Relaxed structures: Mg2Cd5Se2Te5

In Mg2Cd5Se2Te5, every Cd atom was replaced by Zn, Hg or Pb. Each began in the structure of Mg2Cd5Se2Te5, and the atoms and the lattice relaxed within its symmetry.

Mg2Cd5Se2Te5 (R3m), relaxed in r2SCAN (VASP):
{"group": "R3m", "cell": {"a": 4.527, "c": 77.474}, "sites": [["Cd", "3a", 0, 0, 0.1441], ["Cd", "3a", 0, 0, 0.2858], ["Cd", "3a", 0, 0, 0.4275], ["Cd", "3a", 0, 0, 0.7111], ["Cd", "3a", 0, 0, 0.8606], ["Mg", "3a", 0, 0, 0.576], ["Mg", "3a", 0, 0, 0.995], ["Se", "3a", 0, 0, 0.3202], ["Se", "3a", 0, 0, 0.6091], ["Te", "3a", 0, 0, 0.0311], ["Te", "3a", 0, 0, 0.1806], ["Te", "3a", 0, 0, 0.4641], ["Te", "3a", 0, 0, 0.7476], ["Te", "3a", 0, 0, 0.8972]]}

Mg2Cd5Se2Te5 (R3m), relaxed in PBEsol (VASP):
{"group": "R3m", "cell": {"a": 4.497, "c": 76.774}, "sites": [["Cd", "3a", 0, 0, 0.1439], ["Cd", "3a", 0, 0, 0.2859], ["Cd", "3a", 0, 0, 0.4276], ["Cd", "3a", 0, 0, 0.7113], ["Cd", "3a", 0, 0, 0.8603], ["Mg", "3a", 0, 0, 0.5759], ["Mg", "3a", 0, 0, 0.9951], ["Se", "3a", 0, 0, 0.3204], ["Se", "3a", 0, 0, 0.6093], ["Te", "3a", 0, 0, 0.0314], ["Te", "3a", 0, 0, 0.1804], ["Te", "3a", 0, 0, 0.4641], ["Te", "3a", 0, 0, 0.7478], ["Te", "3a", 0, 0, 0.8968]]}

Mg2Zn5Se2Te5 (R3m), relaxed in PBEsol (VASP):
{"group": "R3m", "cell": {"a": 4.271, "c": 73.391}, "sites": [["Mg", "3a", 0, 0, 0.5751], ["Mg", "3a", 0, 0, 0.9968], ["Se", "3a", 0, 0, 0.3195], ["Se", "3a", 0, 0, 0.6102], ["Te", "3a", 0, 0, 0.0349], ["Te", "3a", 0, 0, 0.1786], ["Te", "3a", 0, 0, 0.464], ["Te", "3a", 0, 0, 0.7495], ["Te", "3a", 0, 0, 0.893], ["Zn", "3a", 0, 0, 0.1428], ["Zn", "3a", 0, 0, 0.2862], ["Zn", "3a", 0, 0, 0.4283], ["Zn", "3a", 0, 0, 0.7138], ["Zn", "3a", 0, 0, 0.8573]]}

Mg2Hg5Se2Te5 (R3m), relaxed in PBEsol (VASP):
{"group": "R3m", "cell": {"a": 4.52, "c": 76.75}, "sites": [["Hg", "3a", 0, 0, 0.1395], ["Hg", "3a", 0, 0, 0.289], ["Hg", "3a", 0, 0, 0.5726], ["Hg", "3a", 0, 0, 0.7143], ["Hg", "3a", 0, 0, 0.856], ["Mg", "3a", 0, 0, 0.0053], ["Mg", "3a", 0, 0, 0.4241], ["Se", "3a", 0, 0, 0.3906], ["Se", "3a", 0, 0, 0.6792], ["Te", "3a", 0, 0, 0.1029], ["Te", "3a", 0, 0, 0.2524], ["Te", "3a", 0, 0, 0.536], ["Te", "3a", 0, 0, 0.8195], ["Te", "3a", 0, 0, 0.9687]]}

Mg2Pb5Se2Te5 (R3m), unstable to distortion according to a learned potential, relaxed in r2SCAN (VASP):
{"group": "R3m", "cell": {"a": 4.457, "c": 97.007}, "sites": [["Mg", "3a", 0, 0, 0.5787], ["Mg", "3a", 0, 0, 0.9936], ["Pb", "3a", 0, 0, 0.1467], ["Pb", "3a", 0, 0, 0.2867], ["Pb", "3a", 0, 0, 0.427], ["Pb", "3a", 0, 0, 0.7071], ["Pb", "3a", 0, 0, 0.8664], ["Se", "3a", 0, 0, 0.3215], ["Se", "3a", 0, 0, 0.6064], ["Te", "3a", 0, 0, 0.0237], ["Te", "3a", 0, 0, 0.1827], ["Te", "3a", 0, 0, 0.4631], ["Te", "3a", 0, 0, 0.7434], ["Te", "3a", 0, 0, 0.9028]]}

Mg2Pb5Se2Te5 (R3m), unstable to distortion according to a learned potential, relaxed in PBEsol (VASP):
{"group": "R3m", "cell": {"a": 4.44, "c": 94.773}, "sites": [["Mg", "3a", 0, 0, 0.5785], ["Mg", "3a", 0, 0, 0.9938], ["Pb", "3a", 0, 0, 0.1468], ["Pb", "3a", 0, 0, 0.287], ["Pb", "3a", 0, 0, 0.4274], ["Pb", "3a", 0, 0, 0.7078], ["Pb", "3a", 0, 0, 0.8661], ["Se", "3a", 0, 0, 0.3213], ["Se", "3a", 0, 0, 0.6066], ["Te", "3a", 0, 0, 0.0242], ["Te", "3a", 0, 0, 0.1822], ["Te", "3a", 0, 0, 0.4629], ["Te", "3a", 0, 0, 0.7435], ["Te", "3a", 0, 0, 0.902]]}

Mg2Zn5Se2Te5 (R3m), held on the lattice of Mg2Cd5Se2Te5, relaxed in r2SCAN (VASP):
{"group": "R3m", "cell": {"a": 4.528, "c": 77.478}, "sites": [["Mg", "3a", 0, 0, 0.0035], ["Mg", "3a", 0, 0, 0.4255], ["Se", "3a", 0, 0, 0.3905], ["Se", "3a", 0, 0, 0.6808], ["Te", "3a", 0, 0, 0.1066], ["Te", "3a", 0, 0, 0.2503], ["Te", "3a", 0, 0, 0.5357], ["Te", "3a", 0, 0, 0.8211], ["Te", "3a", 0, 0, 0.9651], ["Zn", "3a", 0, 0, 0.1424], ["Zn", "3a", 0, 0, 0.2862], ["Zn", "3a", 0, 0, 0.5716], ["Zn", "3a", 0, 0, 0.7137], ["Zn", "3a", 0, 0, 0.857]]}

Mg2Zn5Se2Te5 (R3m), held on the lattice of Mg2Cd5Se2Te5, relaxed in PBEsol (VASP):
{"group": "R3m", "cell": {"a": 4.497, "c": 76.773}, "sites": [["Mg", "3a", 0, 0, 0.5744], ["Mg", "3a", 0, 0, 0.9967], ["Se", "3a", 0, 0, 0.3193], ["Se", "3a", 0, 0, 0.6097], ["Te", "3a", 0, 0, 0.0353], ["Te", "3a", 0, 0, 0.1786], ["Te", "3a", 0, 0, 0.4642], ["Te", "3a", 0, 0, 0.7498], ["Te", "3a", 0, 0, 0.8929], ["Zn", "3a", 0, 0, 0.1429], ["Zn", "3a", 0, 0, 0.2863], ["Zn", "3a", 0, 0, 0.4284], ["Zn", "3a", 0, 0, 0.7141], ["Zn", "3a", 0, 0, 0.8572]]}
